Computed properties of LaErO3 (P3m1)

The starting structure is that of Er2O3 (P-3m1), with half of the Er replaced by La in one ordered arrangement.

How was it computed?
The geometry is from PBE (420 eV cutoff) under symmetry constraints. Single-point runs followed with r2SCAN. Values from the machine-learned potential MACE-MPA-0 follow a separate relaxation.

Computing times, on virtual CPUs of a shared Intel Xeon (Granite Rapids) server
Method | k-points | One run
PBE | 12×12×7 | 44 s on 8 CPUs
r2SCAN | 12×12×7 | 5.6 min on 1 CPU
HSE06 | 7×7×4 | 2.2 min on 4 CPUs
MACE-MPA-0 | n/a | under 1 s on 1 CPU
One run is the wall time to compute the 5-atom cell from scratch, at fixed geometry with those k-points, plus any analysis of its bands, orbitals and charges, which differs between methods.

The density of states is a broadened average over interpolated bands, and can be 20% or more from the value at the Fermi level itself. PBE: Without U the 4f levels lie too near the Fermi level. r2SCAN: Without U the 4f levels lie too near the Fermi level. Bulk LaErO3 was computed with parallel spins. At its relaxed geometry under PBE, the lower of two antiparallel starts ends within 15 meV per magnetic atom, so the true order is left open.

Where are the atoms?
The crystal is trigonal (P3m1). Its primitive cell in POSCAR format:
LaErO3
1.0
3.8128 0 0
-1.9064 3.302 0
0 0 6.0072
O La Er
3 1 1
Direct
0 0 0.3683
0.6667 0.3333 0.6658
0.3333 0.6667 0.9991
0.6667 0.3333 0.2304
0 0 0.7364

What does the calculation predict?
Property | PBE | MACE-MPA-0 | r2SCAN
Band gap (eV) | 0.92 | n/a | 0.00
Formation energy (eV/atom) | −3.318 | −3.622 | n/a
Spin moment per atom (μB) | 0.60 | n/a | 0.60
Volume per atom (Å³) | 15.13 | 15.06 | n/a
Density of states at E_F (states/eV per atom) | n/a | n/a | 1.12

In PBE the valence edge is mainly Er f and O p; the conduction edge is mainly Er f.

What has been measured?
A sample of this composition has been made, with a cell that fits Pnma (quoted by Coh et al., 2010).

What is known of its stability?
At 0 K, MACE-MPA-0 finds it unstable against strain.